Relaxed structures: ZrTiSn2S8

The amount of P in ZrTiSn2S8 was varied, by putting it in place of one S atom (site 8 of 8) in cells of 36 and 12 atoms. In each cell the atoms and the lattice relaxed.

P substituting for S (site 8 of 8) in ZrTiSn2S8 (P3m1), 4.17% P, relaxed in PBE+D3(BJ) (GPAW):
{"group": "P31m", "cell": {"a": 6.223, "c": 22.534}, "sites": [["P", "1a", 0, 0, 0.938], ["S", "1a", 0, 0, 0.1756], ["S", "1a", 0, 0, 0.4353], ["S", "1a", 0, 0, 0.692], ["S", "2b", "1/3", "2/3", 0.1755], ["S", "2b", "1/3", "2/3", 0.4352], ["S", "2b", "1/3", "2/3", 0.6921], ["S", "2b", "1/3", "2/3", 0.9398], ["S", "3c", 0, 0.3309, 0.0574], ["S", "3c", 0, 0.3311, 0.8234], ["S", "3c", 0, 0.3334, 0.5685], ["S", "3c", 0, 0.3334, 0.3088], ["Sn", "3c", 0, 0.6666, 0.5018], ["Sn", "3c", 0, 0.6667, 0.2421], ["Ti", "3c", 0, 0.6689, 0.9984], ["Zr", "3c", 0, 0.6665, 0.7575]]}

P substituting for S (site 8 of 8) in ZrTiSn2S8 (P3m1), 12.5% P, relaxed in PBE+D3(BJ) (GPAW):
12
Lattice="1.7991 -3.1162 0 1.7991 3.1162 0 0 0 22.4469" pbc="T T T"
S 1.799 -1.039 1.231
S 1.799 1.039 3.928
Sn 0 0 5.428
S 1.799 -1.039 6.929
S 1.799 1.039 9.776
Sn 0 0 11.276
S 1.799 -1.039 12.775
S 1.799 1.039 15.557
Zr 0 0 17.027
S 1.799 -1.039 18.52
P 1.799 1.039 21.045
Ti 0 0 22.414
